Relaxed structures from a DFT study of Ti on Ge's site in GeTe (R3m)

They can include metastable forms and reference structures, such as a clean host or a free molecule. Learned potentials proposed many of the starting structures, and made any amorphous part.

A periodic cell (24 Ge, 25 Te and 1 Ti atoms, charge +2), relaxed in DD-RSH-CAM:
50
Lattice="0 0 -10.8076 10.4285 6.0209 -3.6025 0 -12.0418 -3.6025" pbc="T T T"
Ge 8.323 -4.853 -14.44
Ge 10.4 -1.182 -14.424
Te 0.042 -9.782 -13.161
Te 8.523 4.917 -13.081
Te 6.303 1.229 -12.952
Te 2.097 -6.057 -12.944
Te 6.277 -6.031 -12.917
Te 4.207 -2.415 -12.929
Te 8.364 -2.419 -12.908
Ge 2.052 -3.635 -10.863
Ge 6.133 -3.57 -10.929
Ge 4.173 0.018 -10.879
Ge 8.299 -0.014 -10.861
Ge 4.138 -7.246 -10.842
Ge 10.404 -3.633 -10.848
Ge 6.229 3.593 -10.848
Ge 10.39 3.609 -10.837
Te 1.98 -1.101 -9.559
Te 2.097 -8.445 -9.291
Te 0.022 -4.822 -9.322
Te 4.179 -4.788 -9.337
Te 6.235 -1.181 -9.341
Te 4.2 2.421 -9.32
Te 8.347 2.425 -9.313
Te 8.412 -4.849 -9.239
Ge 6.264 -6.02 -7.252
Ge 8.311 -2.432 -7.261
Ge 10.406 1.072 -7.324
Ge 8.326 4.804 -7.272
Ge 2.082 -6.018 -7.239
Ge 4.18 -2.45 -7.22
Ge 2.065 1.188 -7.22
Ge 6.227 1.181 -7.24
Te 0.015 -7.195 -5.724
Te 4.218 -7.204 -5.747
Te 2.09 -3.593 -5.704
Te 6.268 -3.596 -5.72
Te 0.005 -0.001 -5.692
Te 4.167 0.011 -5.69
Te 8.376 -0.014 -5.734
Te 6.258 3.61 -5.706
Ge 4.29 2.473 -3.76
Ge 2.106 -8.443 -3.674
Ge 4.14 -4.854 -3.656
Ge 2.057 -1.219 -3.645
Ge 6.26 -1.215 -3.636
Ge 8.35 2.407 -3.65
Te 2.033 1.17 -2.091
Te 0.009 -2.337 -2.036
Ti 0.04 0.02 -0.427

A periodic cell (24 Ge, 25 Te and 1 Ti atoms, net moment 2 μB), relaxed in DD-RSH-CAM:
50
Lattice="0 0 -10.8076 10.4285 6.0209 -3.6025 0 -12.0418 -3.6025" pbc="T T T"
Ge 8.317 -4.862 -14.468
Ge 10.397 -1.182 -14.467
Te 0.034 -9.642 -13.008
Te 8.388 4.839 -12.967
Te 2.118 -6.029 -12.947
Te 6.263 -6.023 -12.929
Te 4.192 -2.405 -12.935
Te 8.362 -2.408 -12.943
Te 6.277 1.21 -12.944
Ge 4.162 -7.263 -10.863
Ge 6.19 -3.594 -10.88
Ge 10.416 -3.619 -10.889
Ge 4.162 -0.026 -10.853
Ge 8.321 -0.008 -10.879
Ge 6.244 3.599 -10.854
Ge 10.377 3.606 -10.866
Ge 2.076 -3.6 -10.841
Te 2.094 -1.175 -9.407
Te 2.105 -8.426 -9.321
Te 0.024 -4.808 -9.328
Te 4.189 -4.807 -9.332
Te 8.386 -4.813 -9.345
Te 6.273 -1.177 -9.343
Te 4.194 2.42 -9.32
Te 8.348 2.41 -9.324
Ge 4.18 -2.456 -7.265
Ge 10.416 1.134 -7.277
Ge 2.081 1.201 -7.258
Ge 6.226 1.212 -7.26
Ge 8.338 4.812 -7.289
Ge 2.069 -6.022 -7.248
Ge 6.248 -6.05 -7.23
Ge 8.355 -2.433 -7.241
Te 0.016 -7.213 -5.733
Te 4.19 -7.217 -5.739
Te 2.097 -3.598 -5.741
Te 6.283 -3.602 -5.725
Te 0.016 0.004 -5.732
Te 4.186 0.01 -5.723
Te 8.367 0.001 -5.729
Te 6.278 3.624 -5.722
Ti 10.423 6.018 -3.861
Ge 2.06 -8.432 -3.65
Ge 4.153 -4.835 -3.676
Ge 2.078 -1.218 -3.688
Ge 4.182 2.409 -3.71
Ge 6.249 -1.223 -3.646
Ge 8.315 2.408 -3.628
Te 0.029 -2.376 -2.139
Te 2.055 1.181 -2.148

A periodic cell (24 Ge, 25 Te and 1 Ti atoms, charge -1, net moment 3 μB), relaxed in DD-RSH-CAM:
50
Lattice="0 0 -10.8076 10.4285 6.0209 -3.6025 0 -12.0418 -3.6025" pbc="T T T"
Ge 8.346 -4.857 -14.496
Ge 10.417 -1.178 -14.474
Te 0.043 -9.613 -12.994
Te 2.107 -6.007 -12.956
Te 8.363 -2.409 -12.96
Te 8.36 4.822 -12.99
Te 4.18 -9.627 -12.936
Te 6.27 -6.022 -12.949
Te 4.211 -2.404 -12.942
Te 6.275 1.221 -12.947
Ge 4.173 -7.257 -10.886
Ge 2.097 -3.589 -10.853
Ge 6.256 -3.624 -10.861
Ge 4.199 -0.028 -10.875
Ge 8.327 -0.002 -10.892
Ge 6.233 3.594 -10.862
Ge 10.397 3.625 -10.89
Te 2.121 -1.18 -9.393
Te 6.286 -1.199 -9.356
Te 2.111 -8.432 -9.329
Te 0.028 -4.799 -9.338
Te 4.198 -4.806 -9.349
Te 8.421 -4.84 -9.337
Te 8.352 2.415 -9.343
Ge 0.009 -9.618 -7.302
Ge 2.094 -6.021 -7.258
Ge 6.262 -6.025 -7.268
Ge 4.193 -2.443 -7.271
Ge 8.379 -2.424 -7.257
Ge 2.083 1.201 -7.269
Ge 6.235 1.22 -7.282
Ge 10.421 1.206 -7.256
Ge 8.319 4.801 -7.306
Te 2.098 -3.598 -5.759
Te 0.024 -7.2 -5.744
Te 4.197 -7.225 -5.738
Te 6.294 -3.602 -5.734
Te 0.016 0.002 -5.718
Te 4.183 0.017 -5.732
Te 8.374 0.008 -5.745
Te 6.259 3.613 -5.717
Ti 0.005 -12.034 -3.819
Ge 2.078 -8.393 -3.676
Ge 4.164 -4.83 -3.689
Ge 2.109 -1.209 -3.702
Ge 6.262 -1.202 -3.655
Ge 4.183 2.413 -3.708
Ge 8.338 2.405 -3.669
Te 0.024 -2.332 -2.134
Te 2.034 1.168 -2.136

A periodic cell (24 Ge, 25 Te and 1 Ti atoms, charge -2, net moment 2 μB), relaxed in DD-RSH-CAM:
50
Lattice="0 0 -10.8076 10.4285 6.0209 -3.6025 0 -12.0418 -3.6025" pbc="T T T"
Te 8.402 -7.127 -16.511
Te 10.371 -3.649 -16.519
Ge 8.463 -4.848 -14.647
Ge 6.231 -8.386 -14.485
Ge 6.258 -1.18 -14.385
Te 4.195 -9.596 -12.903
Te 6.231 -6.032 -12.897
Te 4.143 -2.381 -12.857
Te 8.364 -2.381 -12.919
Te 6.274 1.279 -12.942
Te 2.012 -6.064 -12.828
Ge 0.026 -7.179 -10.965
Ge 4.235 -7.203 -10.978
Ge 2.1 -10.816 -10.941
Ge 6.209 -3.548 -10.944
Ge 8.36 -0.095 -10.947
Ge 10.369 3.586 -10.908
Ge 2.176 -3.625 -10.845
Ge 4.228 -0.06 -10.833
Te 8.581 -4.836 -9.676
Te 2.147 -8.382 -9.375
Te 2.108 -1.147 -9.403
Te 8.341 2.383 -9.354
Te 6.29 -8.367 -9.322
Te 0.023 -4.806 -9.303
Te 4.243 -4.77 -9.293
Te 6.301 -1.218 -9.317
Te 10.4 -1.236 -9.32
Ge 0.141 -9.608 -7.537
Ti 10.388 -5.96 -7.483
Ge 8.182 -3.235 -7.441
Ge 8.372 4.699 -7.437
Ge 4.195 -9.56 -7.32
Ge 1.99 -6.082 -7.234
Ge 6.66 -5.498 -7.186
Ge 4.123 -2.468 -7.207
Ge 10.335 1.085 -7.196
Ge 6.225 1.283 -7.215
Te 2.041 -10.823 -5.756
Te 0.048 0.021 -5.75
Te 2.051 -3.606 -5.725
Te 4.161 0.069 -5.683
Te 4.13 -7.19 -5.6
Te 8.313 0.026 -5.626
Te 6.022 -3.581 -5.336
Ge 2.239 -8.317 -3.805
Ge 8.328 2.283 -3.769
Ge 2.071 -1.202 -3.697
Ge 4.161 -4.826 -3.646
Te 0.014 -2.337 -2.119

A periodic cell (24 Ge, 25 Te and 1 Ti atoms, charge -3, net moment 3 μB), relaxed in DD-RSH-CAM:
50
Lattice="0 0 -10.8076 10.4285 6.0209 -3.6025 0 -12.0418 -3.6025" pbc="T T T"
Te 8.354 -7.139 -16.469
Te 10.346 -3.686 -16.487
Ge 8.465 -4.837 -14.648
Ge 6.248 -8.403 -14.469
Te 4.162 -9.622 -12.875
Te 6.201 -6.041 -12.87
Te 8.344 -2.378 -12.897
Te 10.413 1.196 -12.89
Te 1.996 -6.065 -12.83
Te 4.13 -2.372 -12.842
Te 6.214 1.243 -12.843
Ge 0.044 -7.167 -10.978
Ge 4.247 -7.188 -10.971
Ge 6.212 -3.53 -10.956
Ge 8.355 -0.072 -10.956
Ge 2.193 -3.6 -10.88
Ge 4.29 -0.008 -10.912
Te 8.555 -4.838 -9.694
Te 2.137 -8.393 -9.36
Te 6.264 -8.387 -9.272
Te 4.219 -4.774 -9.283
Te 2.05 -1.187 -9.312
Te 6.239 -1.232 -9.27
Te 10.395 -1.232 -9.319
Te 8.324 2.373 -9.312
Ge 0.155 -9.608 -7.514
Ti 10.355 -5.993 -7.477
Ge 8.184 -3.272 -7.454
Ge 8.445 4.691 -7.49
Ge 4.265 -9.566 -7.374
Ge 0.087 -2.365 -7.437
Ge 4.127 -2.423 -7.263
Ge 10.403 1.126 -7.312
Ge 2.143 1.223 -7.338
Ge 6.317 1.326 -7.291
Ge 1.991 -6.058 -7.246
Ge 6.638 -5.504 -7.16
Te 1.991 -10.85 -5.681
Te 2.009 -3.616 -5.679
Te 0.024 -0.009 -5.723
Te 4.134 0.043 -5.651
Te 10.379 3.628 -5.668
Te 4.118 -7.205 -5.588
Te 8.315 0.032 -5.621
Te 6.008 -3.565 -5.333
Ge 2.25 -8.329 -3.83
Ge 8.346 2.261 -3.849
Ge 2.102 -1.169 -3.717
Ge 4.164 -4.796 -3.645
Ge 6.347 -1.105 -3.642

A periodic cell (24 Ge, 25 Te and 1 Ti atoms, charge +1, net moment 1 μB), relaxed in DD-RSH-CAM:
50
Lattice="0 0 -10.8076 10.4285 6.0209 -3.6025 0 -12.0418 -3.6025" pbc="T T T"
Ge 8.319 -4.857 -14.451
Ge 10.393 -1.178 -14.437
Te 0.04 -9.703 -13.09
Te 6.293 1.223 -12.951
Te 8.448 4.871 -13.019
Te 2.104 -6.048 -12.945
Te 6.272 -6.028 -12.925
Te 4.202 -2.407 -12.933
Te 8.36 -2.415 -12.92
Ge 4.143 -7.26 -10.85
Ge 2.067 -3.63 -10.861
Ge 6.146 -3.573 -10.91
Ge 10.417 -3.637 -10.863
Ge 4.17 0.001 -10.88
Ge 8.312 -0.012 -10.865
Ge 10.385 3.605 -10.85
Ge 6.237 3.595 -10.849
Te 2.044 -1.142 -9.492
Te 2.1 -8.441 -9.304
Te 0.023 -4.815 -9.326
Te 4.181 -4.796 -9.334
Te 8.386 -4.822 -9.291
Te 6.249 -1.184 -9.343
Te 4.201 2.422 -9.323
Te 8.349 2.419 -9.321
Ge 6.254 -6.035 -7.252
Ge 8.326 -2.425 -7.258
Ge 10.413 1.084 -7.304
Ge 8.339 4.811 -7.27
Ge 2.078 -6.02 -7.248
Ge 4.18 -2.461 -7.233
Ge 2.069 1.191 -7.242
Ge 6.218 1.191 -7.25
Te 0.022 -7.208 -5.73
Te 4.209 -7.213 -5.748
Te 2.092 -3.6 -5.718
Te 6.275 -3.6 -5.723
Te 0.009 -0.002 -5.71
Te 4.173 0.01 -5.705
Te 8.372 -0.012 -5.731
Te 6.262 3.611 -5.712
Ge 2.088 -8.438 -3.676
Ge 4.148 -4.844 -3.663
Ge 2.065 -1.21 -3.664
Ge 8.333 2.405 -3.651
Ge 4.259 2.452 -3.744
Ge 6.258 -1.218 -3.645
Te 0.022 -2.376 -2.09
Te 2.069 1.187 -2.128
Ti 0.016 0.008 -0.362

A periodic cell (24 Ge, 25 Te and 1 Ti atoms, charge -4, net moment 2 μB), relaxed in DD-RSH-CAM:
50
Lattice="0 0 -10.8076 10.4285 6.0209 -3.6025 0 -12.0418 -3.6025" pbc="T T T"
Te 10.413 -3.646 -16.486
Ge 8.43 -4.77 -14.597
Te 4.126 -9.657 -12.874
Te 2.043 -6.057 -12.852
Te 6.214 -6.053 -12.86
Te 4.148 -2.432 -12.858
Te 8.296 -2.446 -12.853
Te 6.222 1.173 -12.853
Te 10.388 1.181 -12.859
Te 8.337 4.81 -12.942
Ge 0.041 -7.152 -10.959
Ge 4.214 -7.219 -10.959
Ge 6.25 -3.548 -10.974
Ge 4.237 0.004 -10.986
Ge 8.377 0.042 -10.973
Ge 2.136 -3.553 -10.934
Ge 6.214 3.586 -10.86
Te 2.042 -1.203 -9.281
Te 6.209 -1.224 -9.254
Te 10.392 -1.217 -9.255
Te 8.29 2.386 -9.25
Te 10.404 6.003 -9.254
Te 2.037 -8.465 -9.229
Te 8.289 -4.866 -9.241
Te 4.126 -4.837 -9.25
Ti 10.405 -6.031 -7.41
Ge 0.106 -2.363 -7.39
Ge 4.246 -2.426 -7.357
Ge 8.439 -2.408 -7.352
Ge 6.305 1.235 -7.363
Ge 8.447 4.866 -7.393
Ge 0.023 -9.639 -7.325
Ge 2.14 -5.99 -7.345
Ge 6.285 -6.016 -7.335
Ge 2.114 1.217 -7.305
Te 4.133 -7.239 -5.651
Te 2.033 -3.631 -5.651
Te 8.309 -0.031 -5.651
Te 6.215 -3.636 -5.649
Te 4.106 -0.029 -5.621
Te 6.223 3.593 -5.628
Te 10.348 3.588 -5.63
Ge 2.128 -8.387 -3.773
Ge 0.052 -4.856 -3.756
Ge 4.247 -4.815 -3.777
Ge 8.365 2.409 -3.755
Ge 4.292 2.468 -3.842
Ge 2.11 -1.183 -3.735
Ge 6.309 -1.181 -3.732
Te 1.972 1.135 -2

A periodic cell (24 Ge, 25 Te and 1 Ti atoms, charge -3, net moment 1 μB), relaxed in DD-RSH-CAM:
50
Lattice="0 0 -10.8076 10.4285 6.0209 -3.6025 0 -12.0418 -3.6025" pbc="T T T"
Te 8.345 -7.136 -16.471
Te 10.337 -3.677 -16.493
Ge 8.47 -4.839 -14.652
Ge 6.236 -8.399 -14.472
Te 4.156 -9.615 -12.883
Te 6.193 -6.037 -12.87
Te 8.332 -2.374 -12.897
Te 10.4 1.201 -12.889
Te 1.986 -6.06 -12.828
Te 4.12 -2.373 -12.842
Te 6.209 1.248 -12.848
Ge 0.037 -7.153 -10.97
Ge 4.239 -7.181 -10.98
Ge 6.209 -3.524 -10.954
Ge 8.347 -0.053 -10.968
Ge 2.195 -3.589 -10.893
Ge 4.289 -0.008 -10.904
Te 8.55 -4.836 -9.686
Te 2.13 -8.39 -9.361
Te 6.259 -8.377 -9.277
Te 4.212 -4.772 -9.286
Te 2.046 -1.176 -9.322
Te 6.236 -1.225 -9.265
Te 10.381 -1.225 -9.315
Te 8.316 2.378 -9.316
Ge 0.146 -9.615 -7.527
Ti 10.348 -5.984 -7.466
Ge 8.429 4.697 -7.458
Ge 4.247 -9.575 -7.363
Ge 8.181 -3.254 -7.446
Ge 0.094 -2.358 -7.435
Ge 4.142 -2.425 -7.27
Ge 10.408 1.125 -7.332
Ge 2.142 1.218 -7.333
Ge 6.316 1.335 -7.303
Ge 1.979 -6.061 -7.246
Ge 6.631 -5.505 -7.168
Te 1.986 -10.844 -5.692
Te 2.006 -3.613 -5.68
Te 0.024 0.002 -5.726
Te 10.375 3.63 -5.661
Te 4.114 -7.198 -5.595
Te 4.128 0.042 -5.649
Te 8.309 0.032 -5.629
Te 5.998 -3.566 -5.335
Ge 8.351 2.271 -3.863
Ge 2.238 -8.327 -3.847
Ge 2.103 -1.179 -3.725
Ge 6.351 -1.099 -3.655
Ge 4.155 -4.796 -3.639

A periodic cell (25 Ge and 25 Te atoms), relaxed in DD-RSH-CAM:
50
Lattice="0 0 -10.8076 10.4285 6.0209 -3.6025 0 -12.0418 -3.6025" pbc="T T T"
Ge 8.348 -4.832 -14.489
Ge 10.426 -1.225 -14.481
Te 0.038 -9.629 -12.971
Te 2.109 -6.021 -12.967
Te 6.288 -6.015 -12.964
Te 4.201 -2.403 -12.964
Te 8.373 -2.406 -12.968
Te 6.285 1.209 -12.959
Te 8.378 4.824 -12.971
Ge 4.186 -7.245 -10.891
Ge 2.087 -3.623 -10.88
Ge 6.255 -3.632 -10.886
Ge 4.182 -0.019 -10.885
Ge 8.342 -0.015 -10.881
Ge 6.258 3.599 -10.883
Te 2.118 -8.426 -9.362
Te 0.029 -4.816 -9.364
Te 4.205 -4.812 -9.362
Te 8.372 -4.817 -9.38
Te 2.113 -1.198 -9.368
Te 6.282 -1.204 -9.357
Te 4.203 2.413 -9.368
Te 8.377 2.414 -9.363
Ge 0.006 -9.645 -7.29
Ge 2.088 -6.042 -7.28
Ge 6.255 -6.031 -7.28
Ge 0.012 -2.425 -7.287
Ge 4.18 -2.429 -7.276
Ge 8.341 -2.428 -7.279
Ge 2.088 1.185 -7.281
Ge 6.264 1.19 -7.286
Ge 10.427 1.185 -7.287
Ge 8.339 4.794 -7.281
Te 0.031 -7.219 -5.763
Te 4.199 -7.222 -5.753
Te 2.114 -3.612 -5.758
Te 0.033 0.001 -5.771
Te 4.204 0.003 -5.759
Te 8.372 0.003 -5.764
Te 6.294 3.618 -5.762
Te 6.28 -3.609 -5.742
Ge 2.099 -8.441 -3.688
Ge 4.162 -4.837 -3.665
Ge 2.089 -1.229 -3.683
Ge 6.257 -1.21 -3.679
Ge 4.178 2.397 -3.672
Ge 8.346 2.391 -3.682
Te 0.028 -2.407 -2.159
Te 2.122 1.21 -2.164
Ge 0.005 -0.011 -0.079

A periodic cell (24 Ge, 25 Te and 1 Ti atoms, charge -2, net moment 2 μB), relaxed in DD-RSH-CAM:
50
Lattice="0 0 -10.8076 10.4285 6.0209 -3.6025 0 -12.0418 -3.6025" pbc="T T T"
Te 8.389 -7.158 -16.484
Te 10.397 -3.648 -16.495
Ge 8.447 -4.839 -14.628
Ge 6.234 -8.396 -14.492
Ge 6.254 -1.177 -14.396
Te 4.193 -9.601 -12.895
Te 6.228 -6.028 -12.9
Te 4.136 -2.377 -12.86
Te 8.366 -2.379 -12.927
Te 6.266 1.267 -12.935
Te 2.02 -6.056 -12.828
Ge 0.025 -7.186 -10.977
Ge 4.243 -7.192 -10.975
Ge 2.111 -10.814 -10.949
Ge 2.165 -3.626 -10.853
Ge 6.21 -3.55 -10.948
Ge 8.357 -0.091 -10.941
Ge 10.386 3.587 -10.915
Ge 4.213 -0.061 -10.821
Te 8.57 -4.821 -9.698
Te 2.153 -8.375 -9.37
Te 2.074 -1.145 -9.387
Te 6.294 -8.367 -9.313
Te 0.021 -4.81 -9.293
Te 4.239 -4.768 -9.294
Te 6.291 -1.218 -9.306
Te 10.406 -1.236 -9.319
Te 8.342 2.381 -9.346
Ge 0.145 -9.596 -7.536
Ti 10.332 -5.962 -7.473
Ge 8.388 4.702 -7.452
Ge 8.219 -3.247 -7.426
Ge 4.2 -9.568 -7.341
Ge 2.001 -6.08 -7.242
Ge 6.688 -5.518 -7.177
Ge 4.121 -2.459 -7.225
Ge 10.34 1.096 -7.2
Ge 6.239 1.286 -7.232
Te 0.052 0.026 -5.753
Te 2.023 -10.822 -5.736
Te 2.053 -3.601 -5.723
Te 4.165 0.069 -5.679
Te 4.138 -7.191 -5.6
Te 8.318 0.018 -5.635
Te 6.027 -3.582 -5.357
Ge 2.237 -8.322 -3.817
Ge 8.324 2.285 -3.764
Ge 4.151 -4.829 -3.655
Ge 2.072 -1.191 -3.7
Te 0.005 -2.337 -2.114
